Relaxed structures: Co4Ag

Shear strain was applied to Co4Ag between [100] and [010]. The strain is the decrease of the right angle between them, in hundredths of a radian. Only the atoms relaxed in the strained cells.

Co4Ag (C2), +2.25% shear strain between [100] and [010], spin-polarized, relaxed in PBEsol (VASP):
10
Lattice="4.2064 -2.1433 -0.0021 4.2557 2.2385 -0.0022 -2.0434 -0.023 6.3502" pbc="T T T"
Co 2.34 1.13 0.671
Co 0.394 -0.318 1.107
Co 2.625 -1.092 1.565
Ag 4.832 -0.27 2.562
Co 3.222 1.689 3.189
Ag 1.575 -0.318 3.773
Co 3.782 -1.07 4.784
Co 6.018 -0.259 5.227
Co 4.103 1.15 5.682
Co 2.182 -0.293 6.345

Co4Ag (C2), +4.5% shear strain between [100] and [010], spin-polarized, relaxed in PBEsol (VASP):
10
Lattice="4.1818 -2.0957 -0.0021 4.2804 2.2861 -0.0022 -2.0434 -0.0459 6.3502" pbc="T T T"
Co 2.352 1.161 0.672
Co 0.391 -0.316 1.102
Co 2.621 -1.062 1.57
Ag 4.831 -0.213 2.554
Co 3.233 1.721 3.205
Ag 1.564 -0.31 3.769
Co 3.775 -1.015 4.781
Co 6.013 -0.198 5.221
Co 4.116 1.202 5.687
Co 2.176 -0.272 6.343

Co4Ag (C2), +6.75% shear strain between [100] and [010], spin-polarized, relaxed in PBEsol (VASP):
10
Lattice="4.1572 -2.0481 -0.0021 4.305 2.3337 -0.0022 -2.0434 -0.0689 6.3502" pbc="T T T"
Co 2.367 1.197 0.671
Co 0.389 -0.316 1.096
Co 2.617 -1.027 1.579
Ag 4.833 -0.16 2.546
Co 3.245 1.751 3.221
Ag 1.548 -0.304 3.767
Co 3.765 -0.956 4.776
Co 6.006 -0.14 5.215
Co 4.133 1.259 5.692
Co 2.17 -0.255 6.342
